Hexagonal SrNi5 from first principles

SrNi5 was built from LaZn5 (P6/mmm) by replacing Zn by Ni, then replacing La by Sr.

How was it computed?
GPAW relaxed the cell in PBEsol, with GPAW's PBE PAW data sets, plane waves to 600 eV, Gaussian smearing of 0.1 eV. That geometry also served for r2SCAN+rVV10 (VASP). A copy was also relaxed with the machine-learned potential PET-OMat-S and LDA (VASP).

Computing times, on virtual CPUs of a shared server
Method | k-points | One run
PBEsol (GPAW) | 9×9×10 | 8 min on 8 CPUs
LDA (VASP) | 9×9×10 | not given
r2SCAN+rVV10 (VASP) | 9×9×10 | not given
PET-OMat-S | n/a | under 1 s on 1 CPU
One run is the wall time to compute the 6-atom cell from scratch, at fixed geometry with those k-points, plus any analysis of its bands, orbitals and charges, which differs between methods.

The density of states is a broadened average over interpolated bands, and can be 20% or more from the value at the Fermi level itself. The spins were started parallel, and another order may lie lower.

Where are the atoms?
The crystal is hexagonal (P6/mmm). Its primitive cell in fractional coordinates:
a, b, c = 4.983, 4.983, 3.873 Å; α, β, γ = 90°, 90°, 120°
Ni 0 0.5 0.5
Ni 0.3333 0.6667 0
Ni 0.6667 0.3333 0
Ni 0.5 0 0.5
Ni 0.5 0.5 0.5
Sr 0 0 0

What does the calculation predict?
Formation energy (eV/atom): PBEsol gives 0.010, PET-OMat-S gives −0.017
Spin moment per atom (μB): PBEsol gives 0.36, r2SCAN+rVV10 gives 0.42, LDA gives 0.00
Volume per atom (Å³): PBEsol gives 13.88, PET-OMat-S gives 14.38
Bulk modulus (GPa): PET-OMat-S gives 114
Density of states at E_F (states/eV per atom): PBEsol gives 1.24, r2SCAN+rVV10 gives 0.91, LDA gives 1.42
Highest phonon at Γ (cm⁻¹): PET-OMat-S gives 277

It has no band gap in PBEsol, and the states at the Fermi level are mainly Ni d.

What is known of its stability?
At 0 K, PBEsol in the program VASP finds no imaginary vibration at the zone centre, though PET-OMat-S finds a vibration that is very soft or unstable.